Relaxed structures: IrRh3

In IrRh3, every Rh atom was replaced by Ru, Ag or Pt. Each began in the structure of IrRh3, and the atoms and the lattice relaxed within its symmetry.

IrRh3 (Cmmm), relaxed in r2SCAN (our DFT code):
{"group": "Cmmm", "cell": {"a": 5.389, "b": 7.624, "c": 2.693}, "sites": [["Ir", "2b", 0, 0.5, 0], ["Rh", "2a", 0, 0, 0], ["Rh", "4f", 0.25, 0.25, 0.5]]}

IrRh3 (Cmmm), relaxed in PBEsol (our DFT code):
{"group": "Cmmm", "cell": {"a": 5.362, "b": 7.587, "c": 2.68}, "sites": [["Ir", "2b", 0, 0.5, 0], ["Rh", "2a", 0, 0, 0], ["Rh", "4f", 0.25, 0.25, 0.5]]}

IrRh3 (Cmmm), relaxed in vdW-DF3-opt2 (Quantum ESPRESSO):
{"group": "Cmmm", "cell": {"a": 5.396, "b": 7.633, "c": 2.697}, "sites": [["Ir", "2b", 0, 0.5, 0], ["Rh", "2a", 0, 0, 0], ["Rh", "4f", 0.25, 0.25, 0.5]]}

IrRh3 (Cmmm), relaxed in r2SCAN+SOC (our DFT code):
{"group": "Cmmm", "cell": {"a": 5.39, "b": 7.63, "c": 2.694}, "sites": [["Ir", "2b", 0, 0.5, 0], ["Rh", "2a", 0, 0, 0], ["Rh", "4f", 0.25, 0.25, 0.5]]}

IrRh3 (Cmmm), relaxed in HSE06 (our DFT code):
{"group": "Cmmm", "cell": {"a": 5.356, "b": 7.58, "c": 2.68}, "sites": [["Ir", "2b", 0, 0.5, 0], ["Rh", "2a", 0, 0, 0], ["Rh", "4f", 0.25, 0.25, 0.5]]}

IrRh3 (Cmmm), relaxed in LDA (SIESTA):
{"group": "Cmmm", "cell": {"a": 5.334, "b": 7.544, "c": 2.667}, "sites": [["Ir", "2b", 0, 0.5, 0], ["Rh", "2a", 0, 0, 0], ["Rh", "4f", 0.25, 0.25, 0.5]]}

IrRu3 (Cmmm), relaxed in r2SCAN (our DFT code):
{"group": "Cmmm", "cell": {"a": 5.373, "b": 7.605, "c": 2.682}, "sites": [["Ir", "2b", 0, 0.5, 0], ["Ru", "2a", 0, 0, 0], ["Ru", "4f", 0.25, 0.25, 0.5]]}

IrRu3 (Cmmm), relaxed in PBEsol (our DFT code):
{"group": "Cmmm", "cell": {"a": 5.35, "b": 7.572, "c": 2.671}, "sites": [["Ir", "2b", 0, 0.5, 0], ["Ru", "2a", 0, 0, 0], ["Ru", "4f", 0.25, 0.25, 0.5]]}

IrRu3 (Cmmm), relaxed in vdW-DF3-opt2 (Quantum ESPRESSO):
{"group": "Cmmm", "cell": {"a": 5.38, "b": 7.614, "c": 2.686}, "sites": [["Ir", "2b", 0, 0.5, 0], ["Ru", "2a", 0, 0, 0], ["Ru", "4f", 0.25, 0.25, 0.5]]}

IrRu3 (Cmmm), relaxed in r2SCAN+SOC (our DFT code):
{"group": "Cmmm", "cell": {"a": 5.373, "b": 7.607, "c": 2.683}, "sites": [["Ir", "2b", 0, 0.5, 0], ["Ru", "2a", 0, 0, 0], ["Ru", "4f", 0.25, 0.25, 0.5]]}

IrRu3 (Cmmm), relaxed in HSE06 (our DFT code):
{"group": "Cmmm", "cell": {"a": 5.337, "b": 7.554, "c": 2.664}, "sites": [["Ir", "2b", 0, 0.5, 0], ["Ru", "2a", 0, 0, 0], ["Ru", "4f", 0.25, 0.25, 0.5]]}

IrRu3 (Cmmm), relaxed in LDA (SIESTA):
{"group": "Cmmm", "cell": {"a": 5.323, "b": 7.533, "c": 2.659}, "sites": [["Ir", "2b", 0, 0.5, 0], ["Ru", "2a", 0, 0, 0], ["Ru", "4f", 0.25, 0.25, 0.5]]}

IrAg3 (Cmmm), relaxed in r2SCAN (our DFT code):
{"group": "Cmmm", "cell": {"a": 5.757, "b": 8.282, "c": 2.727}, "sites": [["Ag", "2a", 0, 0, 0], ["Ag", "4f", 0.25, 0.25, 0.5], ["Ir", "2b", 0, 0.5, 0]]}

IrAg3 (Cmmm), relaxed in PBEsol (our DFT code):
{"group": "Cmmm", "cell": {"a": 5.707, "b": 8.129, "c": 2.722}, "sites": [["Ag", "2a", 0, 0, 0], ["Ag", "4f", 0.25, 0.25, 0.5], ["Ir", "2b", 0, 0.5, 0]]}

IrAg3 (Cmmm), relaxed in vdW-DF3-opt2 (Quantum ESPRESSO):
{"group": "Cmmm", "cell": {"a": 5.745, "b": 8.186, "c": 2.738}, "sites": [["Ag", "2a", 0, 0, 0], ["Ag", "4f", 0.25, 0.25, 0.5], ["Ir", "2b", 0, 0.5, 0]]}

IrAg3 (Cmmm), relaxed in r2SCAN+SOC (our DFT code):
{"group": "Cmmm", "cell": {"a": 5.759, "b": 8.266, "c": 2.733}, "sites": [["Ag", "2a", 0, 0, 0], ["Ag", "4f", 0.25, 0.25, 0.5], ["Ir", "2b", 0, 0.5, 0]]}

IrAg3 (Cmmm), relaxed in HSE06 (our DFT code):
{"group": "Cmmm", "cell": {"a": 5.755, "b": 8.484, "c": 2.691}, "sites": [["Ag", "2a", 0, 0, 0], ["Ag", "4f", 0.25, 0.25, 0.5], ["Ir", "2b", 0, 0.5, 0]]}

IrAg3 (Cmmm), relaxed in LDA (SIESTA):
{"group": "Cmmm", "cell": {"a": 5.645, "b": 8.075, "c": 2.7}, "sites": [["Ag", "2a", 0, 0, 0], ["Ag", "4f", 0.25, 0.25, 0.5], ["Ir", "2b", 0, 0.5, 0]]}

IrPt3 (Cmmm), relaxed in r2SCAN (our DFT code):
{"group": "Cmmm", "cell": {"a": 5.525, "b": 7.802, "c": 2.785}, "sites": [["Ir", "2b", 0, 0.5, 0], ["Pt", "2a", 0, 0, 0], ["Pt", "4f", 0.25, 0.25, 0.5]]}

IrPt3 (Cmmm), relaxed in PBEsol (our DFT code):
{"group": "Cmmm", "cell": {"a": 5.5, "b": 7.772, "c": 2.767}, "sites": [["Ir", "2b", 0, 0.5, 0], ["Pt", "2a", 0, 0, 0], ["Pt", "4f", 0.25, 0.25, 0.5]]}

IrPt3 (Cmmm), relaxed in vdW-DF3-opt2 (Quantum ESPRESSO):
{"group": "Cmmm", "cell": {"a": 5.533, "b": 7.817, "c": 2.785}, "sites": [["Ir", "2b", 0, 0.5, 0], ["Pt", "2a", 0, 0, 0], ["Pt", "4f", 0.25, 0.25, 0.5]]}

IrPt3 (Cmmm), relaxed in r2SCAN+SOC (our DFT code):
{"group": "Cmmm", "cell": {"a": 5.53, "b": 7.815, "c": 2.781}, "sites": [["Ir", "2b", 0, 0.5, 0], ["Pt", "2a", 0, 0, 0], ["Pt", "4f", 0.25, 0.25, 0.5]]}

IrPt3 (Cmmm), relaxed in HSE06 (our DFT code):
{"group": "Cmmm", "cell": {"a": 5.511, "b": 7.713, "c": 2.791}, "sites": [["Ir", "2b", 0, 0.5, 0], ["Pt", "2a", 0, 0, 0], ["Pt", "4f", 0.25, 0.25, 0.5]]}

IrPt3 (Cmmm), relaxed in LDA (SIESTA):
{"group": "Cmmm", "cell": {"a": 5.467, "b": 7.721, "c": 2.751}, "sites": [["Ir", "2b", 0, 0.5, 0], ["Pt", "2a", 0, 0, 0], ["Pt", "4f", 0.25, 0.25, 0.5]]}

IrAg3 (Cmmm), held on the lattice of IrRh3, relaxed in r2SCAN (our DFT code):
{"group": "Cmmm", "cell": {"a": 5.388, "b": 7.624, "c": 2.693}, "sites": [["Ag", "2a", 0, 0, 0], ["Ag", "4f", 0.25, 0.25, 0.5], ["Ir", "2b", 0, 0.5, 0]]}

IrAg3 (Cmmm), held on the lattice of IrRh3, relaxed in PBEsol (our DFT code):
{"group": "Cmmm", "cell": {"a": 5.362, "b": 7.587, "c": 2.68}, "sites": [["Ag", "2a", 0, 0, 0], ["Ag", "4f", 0.25, 0.25, 0.5], ["Ir", "2b", 0, 0.5, 0]]}

IrAg3 (Cmmm), held on the lattice of IrRh3, relaxed in vdW-DF3-opt2 (Quantum ESPRESSO):
{"group": "Cmmm", "cell": {"a": 5.396, "b": 7.633, "c": 2.697}, "sites": [["Ag", "2a", 0, 0, 0], ["Ag", "4f", 0.25, 0.25, 0.5], ["Ir", "2b", 0, 0.5, 0]]}

IrAg3 (Cmmm), held on the lattice of IrRh3, relaxed in r2SCAN+SOC (our DFT code):
{"group": "Cmmm", "cell": {"a": 5.39, "b": 7.63, "c": 2.694}, "sites": [["Ag", "2a", 0, 0, 0], ["Ag", "4f", 0.25, 0.25, 0.5], ["Ir", "2b", 0, 0.5, 0]]}

IrAg3 (Cmmm), held on the lattice of IrRh3, relaxed in HSE06 (our DFT code):
{"group": "Cmmm", "cell": {"a": 5.356, "b": 7.58, "c": 2.68}, "sites": [["Ag", "2a", 0, 0, 0], ["Ag", "4f", 0.25, 0.25, 0.5], ["Ir", "2b", 0, 0.5, 0]]}

IrAg3 (Cmmm), held on the lattice of IrRh3, relaxed in LDA (SIESTA):
{"group": "Cmmm", "cell": {"a": 5.334, "b": 7.543, "c": 2.667}, "sites": [["Ag", "2a", 0, 0, 0], ["Ag", "4f", 0.25, 0.25, 0.5], ["Ir", "2b", 0, 0.5, 0]]}
